Relaxed structures: KLaIn2Cl6

In KLaIn2Cl6, every K atom was replaced by Na, Cs or Tl. Each began in the structure of KLaIn2Cl6, and the atoms and the lattice relaxed within its symmetry.

KLaIn2Cl6 (R3), relaxed in r2SCAN (VASP):
{"group": "R3", "cell": {"a": 7.947, "c": 18.942}, "sites": [["Cl", "9b", 0.0071, 0.4098, 0.7688], ["Cl", "9b", 0.0179, 0.7451, 0.6027], ["In", "3a", 0, 0, 0.2138], ["In", "3a", 0, 0, 0.7199], ["K", "3a", 0, 0, 0.9931], ["La", "3a", 0, 0, 0.5037]]}

KLaIn2Cl6 (R3), relaxed in B3PW91 (VASP):
{"group": "R3", "cell": {"a": 7.939, "c": 20.355}, "sites": [["Cl", "9b", 0.0001, 0.4013, 0.2265], ["Cl", "9b", 0.0781, 0.6899, 0.0678], ["In", "3a", 0, 0, 0.2897], ["In", "3a", 0, 0, 0.7904], ["K", "3a", 0, 0, 0.9995], ["La", "3a", 0, 0, 0.4925]]}

KLaIn2Cl6 (R3), relaxed in AM05 (SIESTA):
{"group": "R3", "cell": {"a": 7.874, "c": 20.026}, "sites": [["Cl", "9b", 0.0619, 0.3357, 0.5606], ["Cl", "9b", 0.0717, 0.6796, 0.067], ["In", "3a", 0, 0, 0.2865], ["In", "3a", 0, 0, 0.79], ["K", "3a", 0, 0, 0.0021], ["La", "3a", 0, 0, 0.4935]]}

NaLaIn2Cl6 (R3), relaxed in PBEsol (VASP):
{"group": "R3", "cell": {"a": 7.579, "c": 18.516}, "sites": [["Cl", "9b", 0.0189, 0.4201, 0.766], ["Cl", "9b", 0.0297, 0.6119, 0.2675], ["In", "3a", 0, 0, 0.2186], ["In", "3a", 0, 0, 0.7218], ["La", "3a", 0, 0, 0.504], ["Na", "3a", 0, 0, 0.0004]]}

NaLaIn2Cl6 (R3), relaxed in B3PW91 (VASP):
{"group": "R3", "cell": {"a": 7.725, "c": 19.402}, "sites": [["Cl", "9b", 0.0131, 0.4253, 0.7677], ["Cl", "9b", 0.0279, 0.6018, 0.2664], ["In", "3a", 0, 0, 0.2161], ["In", "3a", 0, 0, 0.7178], ["La", "3a", 0, 0, 0.5065], ["Na", "3a", 0, 0, 0.0026]]}

NaLaIn2Cl6 (R3), relaxed in HSE06 (VASP):
{"group": "R3", "cell": {"a": 7.693, "c": 19.198}, "sites": [["Cl", "9b", 0.0146, 0.4284, 0.7667], ["Cl", "9b", 0.0262, 0.5985, 0.2664], ["In", "3a", 0, 0, 0.218], ["In", "3a", 0, 0, 0.7195], ["La", "3a", 0, 0, 0.5058], ["Na", "3a", 0, 0, 0.0025]]}

NaLaIn2Cl6 (R3), relaxed in AM05 (SIESTA):
{"group": "R3", "cell": {"a": 7.676, "c": 19.201}, "sites": [["Cl", "9b", 0.0154, 0.4189, 0.7674], ["Cl", "9b", 0.0312, 0.6121, 0.2666], ["In", "3a", 0, 0, 0.2174], ["In", "3a", 0, 0, 0.7194], ["La", "3a", 0, 0, 0.5053], ["Na", "3a", 0, 0, 0.0012]]}

CsLaIn2Cl6 (R3), relaxed in B3PW91 (VASP):
{"group": "R3", "cell": {"a": 8.105, "c": 21.157}, "sites": [["Cl", "9b", 0.0167, 0.3902, 0.222], ["Cl", "9b", 0.0241, 0.7522, 0.4011], ["Cs", "3a", 0, 0, 0.0041], ["In", "3a", 0, 0, 0.2937], ["In", "3a", 0, 0, 0.7969], ["La", "3a", 0, 0, 0.4908]]}

CsLaIn2Cl6 (R3), relaxed in HSE06 (VASP):
{"group": "R3", "cell": {"a": 8.083, "c": 20.858}, "sites": [["Cl", "9b", 0.0573, 0.3493, 0.1102], ["Cl", "9b", 0.0861, 0.6916, 0.2661], ["Cs", "3a", 0, 0, 0.9947], ["In", "3a", 0, 0, 0.204], ["In", "3a", 0, 0, 0.7087], ["La", "3a", 0, 0, 0.5087]]}

CsLaIn2Cl6 (R3), relaxed in AM05 (SIESTA):
{"group": "R3", "cell": {"a": 8.019, "c": 20.691}, "sites": [["Cl", "9b", 0.014, 0.3827, 0.2231], ["Cl", "9b", 0.036, 0.7581, 0.3996], ["Cs", "3a", 0, 0, 0.0087], ["In", "3a", 0, 0, 0.2888], ["In", "3a", 0, 0, 0.7977], ["La", "3a", 0, 0, 0.4913]]}

TlLaIn2Cl6 (R3), relaxed in r2SCAN (VASP) (doubtful: it relaxed to a cell whose proportions differ from the given one's by over 8%):
{"group": "R3", "cell": {"a": 8.087, "c": 17.794}, "sites": [["Cl", "9b", 0.006, 0.4103, 0.7649], ["Cl", "9b", 0.0792, 0.6699, 0.2753], ["In", "3a", 0, 0, 0.2145], ["In", "3a", 0, 0, 0.731], ["La", "3a", 0, 0, 0.5013], ["Tl", "3a", 0, 0, 0.9777]]}

TlLaIn2Cl6 (R3), relaxed in B3PW91 (VASP):
{"group": "R3", "cell": {"a": 7.98, "c": 20.524}, "sites": [["Cl", "9b", 0.0143, 0.7414, 0.5988], ["Cl", "9b", 0.066, 0.337, 0.1079], ["In", "3a", 0, 0, 0.2077], ["In", "3a", 0, 0, 0.7096], ["La", "3a", 0, 0, 0.5079], ["Tl", "3a", 0, 0, 0.9998]]}

TlLaIn2Cl6 (R3), relaxed in HSE06 (VASP):
{"group": "R3", "cell": {"a": 7.972, "c": 20.304}, "sites": [["Cl", "9b", 0.003, 0.4001, 0.2263], ["Cl", "9b", 0.0747, 0.6794, 0.0674], ["In", "3a", 0, 0, 0.2886], ["In", "3a", 0, 0, 0.7911], ["La", "3a", 0, 0, 0.4928], ["Tl", "3a", 0, 0, 0.0013]]}

TlLaIn2Cl6 (R3), relaxed in AM05 (SIESTA):
{"group": "R3", "cell": {"a": 7.898, "c": 20.147}, "sites": [["Cl", "9b", 0.0002, 0.3914, 0.2266], ["Cl", "9b", 0.0695, 0.6738, 0.0672], ["In", "3a", 0, 0, 0.2868], ["In", "3a", 0, 0, 0.7915], ["La", "3a", 0, 0, 0.4932], ["Tl", "3a", 0, 0, 0.0019]]}
